Relaxed structures: W2MoVO8

The outermost plane of O on both faces of a (010) film of W2MoVO8 was replaced by S or Se. The film has 36 atoms in its cell. They relaxed, at the in-plane lattice that an earlier step gave it.

A (010) film of W2MoVO8, about 10 Å thick (on the ordered crystal's own axes), spin-polarized, relaxed in PBEsol (doubtful):
36
Lattice="5.536 0 0 0 6.764 0 0 0 22.8748" pbc="T T F"
O 0 3.382 6.617
O 2.768 3.382 6.556
O 1.403 1.415 7.925
O 4.133 1.415 7.925
W 1.417 3.382 7.932
W 4.119 3.382 7.932
O 1.403 5.349 7.925
O 4.133 5.349 7.925
V 2.768 0 8.116
Mo 0 0 8.177
O 0 3.382 9.402
O 2.768 3.382 9.43
O 2.768 0 9.906
O 0 0 10.064
W 1.515 0 11.437
W 4.021 0 11.437
O 1.411 1.947 11.437
O 4.125 1.947 11.437
Mo 0 3.382 11.437
V 2.768 3.382 11.437
O 1.411 4.817 11.437
O 4.125 4.817 11.437
O 0 0 12.811
O 2.768 0 12.969
O 2.768 3.382 13.445
O 0 3.382 13.473
Mo 0 0 14.698
V 2.768 0 14.759
W 1.417 3.382 14.942
W 4.119 3.382 14.942
O 1.403 1.415 14.95
O 4.133 1.415 14.95
O 1.403 5.349 14.95
O 4.133 5.349 14.95
O 0 3.382 16.258
O 2.768 3.382 16.318

A (010) film of W2MoVO8, about 10 Å thick (on the ordered crystal's own axes), spin-polarized, relaxed in r2SCAN (doubtful):
36
Lattice="5.536 0 0 0 6.764 0 0 0 22.8748" pbc="T T F"
O 0 3.382 6.581
O 2.768 3.382 6.561
O 1.415 1.446 7.908
O 4.121 1.446 7.908
W 1.398 3.382 7.908
W 4.138 3.382 7.908
O 1.415 5.318 7.908
O 4.121 5.318 7.908
Mo 0 0 8.128
V 2.768 0 8.071
O 0 3.382 9.351
O 2.768 3.382 9.369
O 2.768 0 9.912
O 0 0 10.079
W 1.509 0 11.437
W 4.027 0 11.437
O 1.411 1.914 11.437
O 4.125 1.914 11.437
Mo 0 3.382 11.437
V 2.768 3.382 11.437
O 1.411 4.85 11.437
O 4.125 4.85 11.437
O 0 0 12.796
O 2.768 0 12.962
O 0 3.382 13.523
O 2.768 3.382 13.506
Mo 0 0 14.746
V 2.768 0 14.804
O 1.415 1.446 14.966
O 4.121 1.446 14.966
W 1.398 3.382 14.966
W 4.138 3.382 14.966
O 1.415 5.318 14.966
O 4.121 5.318 14.966
O 0 3.382 16.294
O 2.768 3.382 16.313

A (010) film of W2MoVO8, about 10 Å thick (on the ordered crystal's own axes), with S for the outermost O, spin-polarized, relaxed in PBEsol (doubtful):
36
Lattice="5.536 0 0 0 6.764 0 0 0 22.7535" pbc="T T F"
S 2.768 3.382 5.945
S 0 3.382 6.038
W 1.479 3.382 7.834
W 4.057 3.382 7.834
O 1.406 1.392 7.869
O 4.13 1.392 7.869
O 1.406 5.372 7.869
O 4.13 5.372 7.869
Mo 0 0 8.141
V 2.768 0 8.074
O 0 3.382 9.353
O 2.768 3.382 9.45
O 2.768 0 9.855
O 0 0 10.012
W 1.516 0 11.377
W 4.02 0 11.377
O 1.409 1.95 11.377
O 4.127 1.95 11.377
Mo 0 3.382 11.377
V 2.768 3.382 11.377
O 1.409 4.814 11.377
O 4.127 4.814 11.377
O 0 0 12.741
O 2.768 0 12.898
O 2.768 3.382 13.304
O 0 3.382 13.401
Mo 0 0 14.613
V 2.768 0 14.679
O 1.406 1.392 14.885
O 4.13 1.392 14.885
W 1.479 3.382 14.92
W 4.057 3.382 14.92
O 1.406 5.372 14.885
O 4.13 5.372 14.885
S 0 3.382 16.716
S 2.768 3.382 16.808

A (010) film of W2MoVO8, about 10 Å thick (on the ordered crystal's own axes), with S for the outermost O, spin-polarized, relaxed in r2SCAN (doubtful):
36
Lattice="5.536 0 0 0 6.764 0 0 0 22.7535" pbc="T T F"
S 2.768 3.382 5.897
S 0 3.382 5.957
W 1.486 3.382 7.831
W 4.05 3.382 7.831
O 1.407 1.431 7.871
O 4.129 1.431 7.871
O 1.407 5.333 7.871
O 4.129 5.333 7.871
V 2.768 0 8.026
Mo 0 0 8.097
O 0 3.382 9.289
O 2.768 3.382 9.402
O 2.768 0 9.856
O 0 0 10.02
W 1.513 0 11.377
W 4.023 0 11.377
O 1.392 1.919 11.377
O 4.144 1.919 11.377
Mo 0 3.382 11.377
V 2.768 3.382 11.377
O 1.392 4.845 11.377
O 4.144 4.845 11.377
O 0 0 12.734
O 2.768 0 12.897
O 2.768 3.382 13.352
O 0 3.382 13.465
Mo 0 0 14.656
V 2.768 0 14.727
O 1.407 1.431 14.883
O 4.129 1.431 14.883
W 1.486 3.382 14.922
W 4.05 3.382 14.922
O 1.407 5.333 14.883
O 4.129 5.333 14.883
S 0 3.382 16.796
S 2.768 3.382 16.857

A (010) film of W2MoVO8, about 10 Å thick (on the ordered crystal's own axes), with Se for the outermost O, spin-polarized, relaxed in PBEsol (doubtful):
36
Lattice="5.536 0 0 0 6.764 0 0 0 22.7535" pbc="T T F"
Se 0 3.382 5.721
Se 2.768 3.382 5.707
O 1.41 1.403 7.84
O 4.126 1.403 7.84
O 1.41 5.361 7.84
O 4.126 5.361 7.84
W 1.487 3.382 7.875
W 4.049 3.382 7.875
Mo 0 0 8.112
V 2.768 0 8.057
O 0 3.382 9.298
O 2.768 3.382 9.413
O 2.768 0 9.844
O 0 0 9.999
W 1.515 0 11.377
W 4.021 0 11.377
O 1.406 1.946 11.377
O 4.13 1.946 11.377
Mo 0 3.382 11.377
V 2.768 3.382 11.377
O 1.406 4.818 11.377
O 4.13 4.818 11.377
O 0 0 12.755
O 2.768 0 12.91
O 2.768 3.382 13.34
O 0 3.382 13.455
Mo 0 0 14.641
V 2.768 0 14.696
O 1.41 1.403 14.914
O 4.126 1.403 14.914
W 1.487 3.382 14.878
W 4.049 3.382 14.878
O 1.41 5.361 14.914
O 4.126 5.361 14.914
Se 0 3.382 17.032
Se 2.768 3.382 17.047

A (010) film of W2MoVO8, about 10 Å thick (on the ordered crystal's own axes), with Se for the outermost O, spin-polarized, relaxed in r2SCAN (doubtful):
36
Lattice="5.536 0 0 0 6.764 0 0 0 22.7535" pbc="T T F"
Se 0 3.382 5.667
Se 2.768 3.382 5.685
O 1.4 1.445 7.841
O 4.136 1.445 7.841
O 1.4 5.319 7.841
O 4.136 5.319 7.841
W 1.475 3.382 7.861
W 4.061 3.382 7.861
V 2.768 0 8.002
Mo 0 0 8.07
O 0 3.382 9.27
O 2.768 3.382 9.376
O 2.768 0 9.853
O 0 0 10.013
W 1.511 0 11.377
W 4.025 0 11.377
O 1.398 1.913 11.377
O 4.138 1.913 11.377
Mo 0 3.382 11.377
V 2.768 3.382 11.377
O 1.398 4.851 11.377
O 4.138 4.851 11.377
O 0 0 12.74
O 2.768 0 12.9
O 2.768 3.382 13.378
O 0 3.382 13.484
Mo 0 0 14.684
V 2.768 0 14.751
O 1.4 1.445 14.912
O 4.136 1.445 14.912
W 1.475 3.382 14.892
W 4.061 3.382 14.892
O 1.4 5.319 14.912
O 4.136 5.319 14.912
Se 0 3.382 17.087
Se 2.768 3.382 17.068
